Relaxed structures: IrSbP

Films of IrSbP with (010) faces were cut to different thicknesses. Each has the bulk's composition, and bare surfaces. Indices refer to the conventional cell of the ordered crystal (P21/c). The in-plane lattice was held at the bulk's, and all atoms relaxed.

The (010) surface of IrSbP (P21/c), 6.2 Å film, relaxed in r2SCAN (VASP):
12
Lattice="6.2666 0.0122 0 -2.3927 5.7696 0 0 0 17.7777" pbc="T T F"
P 4.908 0.888 6.532
Sb 0.721 3.721 6.502
Ir 0.714 1.174 7.457
Ir 3.079 4.653 7.551
Sb 3.139 2.036 7.954
P -0.939 4.873 8.162
P 2.194 4.879 9.616
Sb 0.006 2.03 9.824
Ir -0.055 4.647 10.227
Ir 3.848 1.18 10.321
P 1.774 0.882 11.246
Sb 3.854 3.727 11.275

The (010) surface of IrSbP (P21/c), 6.2 Å film, relaxed in PBEsol (VASP):
12
Lattice="6.2403 0 0 -2.3939 5.7362 0 0 0 17.7777" pbc="T T F"
P 4.877 0.873 6.526
Sb 0.717 3.695 6.517
Ir 0.707 1.164 7.45
Ir 3.061 4.619 7.548
Sb 3.12 2.018 7.967
P -0.944 4.84 8.169
P 2.177 4.84 9.609
Sb 0 2.018 9.811
Ir -0.059 4.619 10.23
Ir 3.827 1.164 10.327
P 1.757 0.873 11.252
Sb 3.838 3.695 11.261

The (010) surface of IrSbP (P21/c), 9.3 Å film, relaxed in r2SCAN (VASP):
18
Lattice="6.2666 0.0122 0 -2.3927 5.7696 0 0 0 20.8618" pbc="T T F"
P 4.9 0.896 6.476
Sb 0.745 3.715 6.458
Ir 0.707 1.171 7.415
Ir 3.063 4.687 7.569
Sb 3.146 2.026 8.002
P -0.906 4.886 8.154
P 2.147 4.918 9.58
Sb 0.029 2.002 9.706
Ir -0.023 4.574 10.348
Ir 3.897 1.207 10.514
Sb 3.845 3.78 11.156
P 1.727 0.864 11.282
P 4.78 0.896 12.708
Sb 0.728 3.756 12.86
Ir 0.811 1.095 13.293
Ir 3.167 4.611 13.446
Sb 3.129 2.066 14.403
P -1.026 4.886 14.386

The (010) surface of IrSbP (P21/c), 9.3 Å film, relaxed in PBEsol (VASP):
18
Lattice="6.2403 0 0 -2.3939 5.7362 0 0 0 20.8618" pbc="T T F"
P 4.886 0.862 6.463
Sb 0.763 3.676 6.476
Ir 0.711 1.151 7.408
Ir 3.064 4.642 7.573
Sb 3.142 1.999 8.011
P -0.895 4.849 8.168
P 2.135 4.875 9.579
Sb 0.025 1.989 9.697
Ir -0.027 4.551 10.348
Ir 3.874 1.185 10.514
Sb 3.822 3.747 11.165
P 1.711 0.862 11.283
P 4.741 0.887 12.694
Sb 0.705 3.737 12.851
Ir 0.782 1.094 13.288
Ir 3.135 4.585 13.453
Sb 3.083 2.06 14.386
P -1.039 4.874 14.399

The (010) surface of IrSbP (P21/c), 12.3 Å film, relaxed in r2SCAN (VASP):
24
Lattice="6.2666 0.0122 0 -2.3927 5.7696 0 0 0 23.9459" pbc="T T F"
Sb 0.736 3.726 6.445
P 4.888 0.9 6.494
Ir 0.706 1.176 7.408
Ir 3.062 4.681 7.555
Sb 3.143 2.028 8.017
P -0.909 4.884 8.139
P 2.162 4.901 9.572
Sb 0.033 1.991 9.705
Ir -0.022 4.573 10.329
Ir 3.906 1.194 10.52
Sb 3.843 3.79 11.173
P 1.696 0.846 11.269
P 4.83 0.852 12.677
Sb 0.709 3.784 12.773
Ir 0.773 1.188 13.426
Ir 3.111 4.579 13.617
Sb 3.166 1.997 14.241
P -0.972 4.895 14.374
P 2.224 4.891 15.807
Sb 0.01 2.022 15.929
Ir -0.072 4.675 16.391
Ir 3.839 1.183 16.537
P 1.754 0.894 17.452
Sb 3.869 3.732 17.501

The (010) surface of IrSbP (P21/c), 12.3 Å film, relaxed in PBEsol (VASP):
24
Lattice="6.2403 0 0 -2.3939 5.7362 0 0 0 23.9459" pbc="T T F"
P 4.862 0.882 6.501
Sb 0.742 3.697 6.468
Ir 0.704 1.163 7.416
Ir 3.05 4.645 7.567
Sb 3.127 2.01 8.042
P -0.906 4.849 8.158
P 2.14 4.865 9.575
Sb 0.023 1.979 9.707
Ir -0.033 4.548 10.335
Ir 3.877 1.178 10.531
Sb 3.815 3.76 11.182
P 1.678 0.841 11.282
P 4.798 0.841 12.664
Sb 0.694 3.76 12.763
Ir 0.757 1.178 13.415
Ir 3.087 4.548 13.611
Sb 3.143 1.979 14.239
P -0.98 4.865 14.371
P 2.214 4.849 15.788
Sb 0.007 2.01 15.903
Ir -0.07 4.645 16.378
Ir 3.824 1.163 16.53
P 1.742 0.882 17.444
Sb 3.862 3.696 17.478
